Relaxed structures: TiMo2RuN2

In TiMo2RuN2, every Mo atom was replaced by V, Nb or W. Each began in the structure of TiMo2RuN2, and the atoms and the lattice relaxed within its symmetry.

TiMo2RuN2 (Imm2), relaxed in r2SCAN+SOC:
{"group": "Imm2", "cell": {"a": 4.208, "b": 4.211, "c": 7.945}, "sites": [["Mo", "2a", 0, 0, 0.264], ["Mo", "2b", 0, 0.5, 0.9761], ["N", "2a", 0, 0, 0.0038], ["N", "2b", 0, 0.5, 0.2448], ["Ru", "2b", 0, 0.5, 0.5119], ["Ti", "2a", 0, 0, 0.7495]]}

TiMo2RuN2 (Imm2), relaxed in HSE06:
{"group": "Imm2", "cell": {"a": 4.18, "b": 4.187, "c": 7.888}, "sites": [["Mo", "2a", 0, 0, 0.2646], ["Mo", "2b", 0, 0.5, 0.9748], ["N", "2a", 0, 0, 0.0037], ["N", "2b", 0, 0.5, 0.2456], ["Ru", "2b", 0, 0.5, 0.5114], ["Ti", "2a", 0, 0, 0.7499]]}

TiMo2RuN2 (Imm2), relaxed in HISS:
{"group": "Imm2", "cell": {"a": 4.183, "b": 4.195, "c": 7.785}, "sites": [["Mo", "2a", 0, 0, 0.2665], ["Mo", "2b", 0, 0.5, 0.9717], ["N", "2a", 0, 0, 0.002], ["N", "2b", 0, 0.5, 0.2468], ["Ru", "2b", 0, 0.5, 0.5154], ["Ti", "2a", 0, 0, 0.7476]]}

TiV2RuN2 (Imm2), relaxed in PBEsol:
{"group": "Imm2", "cell": {"a": 3.953, "b": 4.163, "c": 7.874}, "sites": [["N", "2a", 0, 0, 0.0026], ["N", "2b", 0, 0.5, 0.2476], ["Ru", "2b", 0, 0.5, 0.9833], ["Ti", "2a", 0, 0, 0.2575], ["V", "2a", 0, 0, 0.7589], ["V", "2b", 0, 0.5, 0.5]]}

TiV2RuN2 (Imm2), relaxed in r2SCAN+SOC:
{"group": "Imm2", "cell": {"a": 3.99, "b": 4.193, "c": 7.847}, "sites": [["N", "2a", 0, 0, 0.0026], ["N", "2b", 0, 0.5, 0.2472], ["Ru", "2b", 0, 0.5, 0.9788], ["Ti", "2a", 0, 0, 0.2604], ["V", "2a", 0, 0, 0.7556], ["V", "2b", 0, 0.5, 0.5055]]}

TiV2RuN2 (Imm2), relaxed in HSE06:
{"group": "Imm2", "cell": {"a": 3.996, "b": 4.143, "c": 7.718}, "sites": [["N", "2a", 0, 0, 0.0016], ["N", "2b", 0, 0.5, 0.2462], ["Ru", "2b", 0, 0.5, 0.9755], ["Ti", "2a", 0, 0, 0.264], ["V", "2a", 0, 0, 0.7504], ["V", "2b", 0, 0.5, 0.5123]]}

TiV2RuN2 (Imm2), relaxed in HISS:
{"group": "Imm2", "cell": {"a": 4.004, "b": 4.111, "c": 7.668}, "sites": [["N", "2a", 0, 0, 0.001], ["N", "2b", 0, 0.5, 0.2464], ["Ru", "2b", 0, 0.5, 0.9726], ["Ti", "2a", 0, 0, 0.2672], ["V", "2a", 0, 0, 0.7459], ["V", "2b", 0, 0.5, 0.517]]}

TiNb2RuN2 (Imm2), relaxed in PBEsol:
{"group": "Imm2", "cell": {"a": 4.217, "b": 4.272, "c": 8.101}, "sites": [["N", "2a", 0, 0, 0.9913], ["N", "2b", 0, 0.5, 0.2578], ["Nb", "2a", 0, 0, 0.2489], ["Nb", "2b", 0, 0.5, 0.9925], ["Ru", "2b", 0, 0.5, 0.5198], ["Ti", "2a", 0, 0, 0.7398]]}

TiNb2RuN2 (Imm2), relaxed in r2SCAN+SOC:
{"group": "Imm2", "cell": {"a": 4.253, "b": 4.305, "c": 8.124}, "sites": [["N", "2a", 0, 0, 0.9915], ["N", "2b", 0, 0.5, 0.2573], ["Nb", "2a", 0, 0, 0.2505], ["Nb", "2b", 0, 0.5, 0.9896], ["Ru", "2b", 0, 0.5, 0.5227], ["Ti", "2a", 0, 0, 0.7384]]}

TiNb2RuN2 (Imm2), relaxed in HSE06:
{"group": "Imm2", "cell": {"a": 4.212, "b": 4.283, "c": 8.094}, "sites": [["N", "2a", 0, 0, 0.9911], ["N", "2b", 0, 0.5, 0.2581], ["Nb", "2a", 0, 0, 0.2498], ["Nb", "2b", 0, 0.5, 0.989], ["Ru", "2b", 0, 0.5, 0.523], ["Ti", "2a", 0, 0, 0.7391]]}

TiNb2RuN2 (Imm2), relaxed in HISS:
{"group": "Imm2", "cell": {"a": 4.218, "b": 4.276, "c": 8.036}, "sites": [["N", "2a", 0, 0, 0.9921], ["N", "2b", 0, 0.5, 0.2573], ["Nb", "2a", 0, 0, 0.2517], ["Nb", "2b", 0, 0.5, 0.986], ["Ru", "2b", 0, 0.5, 0.5245], ["Ti", "2a", 0, 0, 0.7384]]}

TiW2RuN2 (Imm2), relaxed in PBEsol:
{"group": "Imm2", "cell": {"a": 4.16, "b": 4.201, "c": 7.988}, "sites": [["N", "2a", 0, 0, 0.9933], ["N", "2b", 0, 0.5, 0.2596], ["Ru", "2b", 0, 0.5, 0.99], ["Ti", "2a", 0, 0, 0.2486], ["W", "2a", 0, 0, 0.7344], ["W", "2b", 0, 0.5, 0.5241]]}

TiW2RuN2 (Imm2), relaxed in r2SCAN+SOC:
{"group": "Imm2", "cell": {"a": 4.179, "b": 4.237, "c": 8.002}, "sites": [["N", "2a", 0, 0, 0.9925], ["N", "2b", 0, 0.5, 0.2608], ["Ru", "2b", 0, 0.5, 0.9872], ["Ti", "2a", 0, 0, 0.2499], ["W", "2a", 0, 0, 0.7326], ["W", "2b", 0, 0.5, 0.5271]]}

TiW2RuN2 (Imm2), relaxed in HSE06:
{"group": "Imm2", "cell": {"a": 4.165, "b": 4.219, "c": 7.948}, "sites": [["N", "2a", 0, 0, 0.9937], ["N", "2b", 0, 0.5, 0.2578], ["Ru", "2b", 0, 0.5, 0.9886], ["Ti", "2a", 0, 0, 0.2497], ["W", "2a", 0, 0, 0.7328], ["W", "2b", 0, 0.5, 0.5275]]}

TiW2RuN2 (Imm2), relaxed in HISS:
{"group": "Imm2", "cell": {"a": 4.166, "b": 4.221, "c": 7.864}, "sites": [["N", "2a", 0, 0, 0.9947], ["N", "2b", 0, 0.5, 0.2567], ["Ru", "2b", 0, 0.5, 0.9862], ["Ti", "2a", 0, 0, 0.2517], ["W", "2a", 0, 0, 0.7312], ["W", "2b", 0, 0.5, 0.5296]]}

TiNb2RuN2 (Imm2), held on the lattice of TiMo2RuN2, relaxed in r2SCAN:
{"group": "Imm2", "cell": {"a": 4.207, "b": 4.211, "c": 7.948}, "sites": [["N", "2a", 0, 0, 0.9907], ["N", "2b", 0, 0.5, 0.2589], ["Nb", "2a", 0, 0, 0.2539], ["Nb", "2b", 0, 0.5, 0.9879], ["Ru", "2b", 0, 0.5, 0.525], ["Ti", "2a", 0, 0, 0.7337]]}

TiNb2RuN2 (Imm2), held on the lattice of TiMo2RuN2, relaxed in PBEsol:
{"group": "Imm2", "cell": {"a": 4.171, "b": 4.178, "c": 7.935}, "sites": [["N", "2a", 0, 0, 0.9902], ["N", "2b", 0, 0.5, 0.2594], ["Nb", "2a", 0, 0, 0.2523], ["Nb", "2b", 0, 0.5, 0.9906], ["Ru", "2b", 0, 0.5, 0.5226], ["Ti", "2a", 0, 0, 0.7349]]}

TiNb2RuN2 (Imm2), held on the lattice of TiMo2RuN2, relaxed in r2SCAN+SOC:
{"group": "Imm2", "cell": {"a": 4.208, "b": 4.211, "c": 7.945}, "sites": [["N", "2a", 0, 0, 0.9907], ["N", "2b", 0, 0.5, 0.2588], ["Nb", "2a", 0, 0, 0.2539], ["Nb", "2b", 0, 0.5, 0.9879], ["Ru", "2b", 0, 0.5, 0.5249], ["Ti", "2a", 0, 0, 0.7337]]}

TiNb2RuN2 (Imm2), held on the lattice of TiMo2RuN2, relaxed in HSE06:
{"group": "Imm2", "cell": {"a": 4.181, "b": 4.188, "c": 7.885}, "sites": [["N", "2a", 0, 0, 0.9905], ["N", "2b", 0, 0.5, 0.2595], ["Nb", "2a", 0, 0, 0.2538], ["Nb", "2b", 0, 0.5, 0.9871], ["Ru", "2b", 0, 0.5, 0.5253], ["Ti", "2a", 0, 0, 0.7338]]}

TiNb2RuN2 (Imm2), held on the lattice of TiMo2RuN2, relaxed in HISS:
{"group": "Imm2", "cell": {"a": 4.184, "b": 4.195, "c": 7.785}, "sites": [["N", "2a", 0, 0, 0.9915], ["N", "2b", 0, 0.5, 0.2588], ["Nb", "2a", 0, 0, 0.2561], ["Nb", "2b", 0, 0.5, 0.9841], ["Ru", "2b", 0, 0.5, 0.5268], ["Ti", "2a", 0, 0, 0.7327]]}
